Relaxed structures: Cu6AlSn

In Cu6AlSn, every Sn atom was replaced by Si or Ge. Each began in the structure of Cu6AlSn, and the atoms and the lattice relaxed within its symmetry.

Cu6AlGe (Pmm2), held on the lattice of Cu6AlSn, relaxed in PBEsol:
{"group": "Pmm2", "cell": {"a": 4.234, "b": 5.311, "c": 4.588}, "sites": [["Al", "1d", 0.5, 0.5, 0.3268], ["Cu", "1b", 0, 0.5, 0.6691], ["Cu", "1c", 0.5, 0, 0.3323], ["Cu", "2g", 0, 0.2528, 0.1663], ["Cu", "2h", 0.5, 0.2497, 0.8359], ["Ge", "1a", 0, 0, 0.6674]]}
